Relaxed structures: BaCaZn

In BaCaZn, every Zn atom was replaced by Mg, Cu or Ga. Each began in the structure of BaCaZn, and the atoms and the lattice relaxed within its symmetry.

BaCaZn (I4mm), relaxed in PBEsol (our DFT code):
{"group": "I4mm", "cell": {"a": 3.847, "c": 13.766}, "sites": [["Ba", "2a", 0, 0, 0.9973], ["Ca", "2a", 0, 0, 0.7327], ["Zn", "2a", 0, 0, 0.3457]]}

BaCaZn (I4mm), relaxed in rMS-RPBEl (VASP):
{"group": "I4mm", "cell": {"a": 3.975, "c": 14.347}, "sites": [["Ba", "2a", 0, 0, 0.9955], ["Ca", "2a", 0, 0, 0.733], ["Zn", "2a", 0, 0, 0.3473]]}

BaCaMg (I4mm), relaxed in rMS-RPBEl (VASP):
{"group": "I4mm", "cell": {"a": 4.238, "c": 14.696}, "sites": [["Ba", "2a", 0, 0, 0.0064], ["Ca", "2a", 0, 0, 0.723], ["Mg", "2a", 0, 0, 0.3463]]}

BaCaCu (I4mm), relaxed in PBEsol (our DFT code):
{"group": "I4mm", "cell": {"a": 3.722, "c": 13.742}, "sites": [["Ba", "2a", 0, 0, 0.9924], ["Ca", "2a", 0, 0, 0.7357], ["Cu", "2a", 0, 0, 0.3476]]}

BaCaCu (I4mm), relaxed in rMS-RPBEl (VASP):
{"group": "I4mm", "cell": {"a": 3.855, "c": 14.272}, "sites": [["Ba", "2a", 0, 0, 0.9911], ["Ca", "2a", 0, 0, 0.7361], ["Cu", "2a", 0, 0, 0.3486]]}

BaCaGa (I4mm), relaxed in PBEsol (our DFT code):
{"group": "I4mm", "cell": {"a": 3.843, "c": 13.796}, "sites": [["Ba", "2a", 0, 0, 0.9955], ["Ca", "2a", 0, 0, 0.7353], ["Ga", "2a", 0, 0, 0.3449]]}

BaCaGa (I4mm), relaxed in rMS-RPBEl (VASP):
{"group": "I4mm", "cell": {"a": 3.948, "c": 14.355}, "sites": [["Ba", "2a", 0, 0, 0.9931], ["Ca", "2a", 0, 0, 0.7356], ["Ga", "2a", 0, 0, 0.347]]}

BaCaMg (I4mm), held on the lattice of BaCaZn, relaxed in r2SCAN (our DFT code):
{"group": "I4mm", "cell": {"a": 3.916, "c": 14.161}, "sites": [["Ba", "2a", 0, 0, 0.009], ["Ca", "2a", 0, 0, 0.7209], ["Mg", "2a", 0, 0, 0.3458]]}

BaCaMg (I4mm), held on the lattice of BaCaZn, relaxed in PBEsol (our DFT code):
{"group": "I4mm", "cell": {"a": 3.847, "c": 13.766}, "sites": [["Ba", "2a", 0, 0, 0.0106], ["Ca", "2a", 0, 0, 0.718], ["Mg", "2a", 0, 0, 0.3472]]}

BaCaMg (I4mm), held on the lattice of BaCaZn, relaxed in rMS-RPBEl (VASP):
{"group": "I4mm", "cell": {"a": 3.974, "c": 14.376}, "sites": [["Ba", "2a", 0, 0, 0.008], ["Ca", "2a", 0, 0, 0.7202], ["Mg", "2a", 0, 0, 0.3475]]}
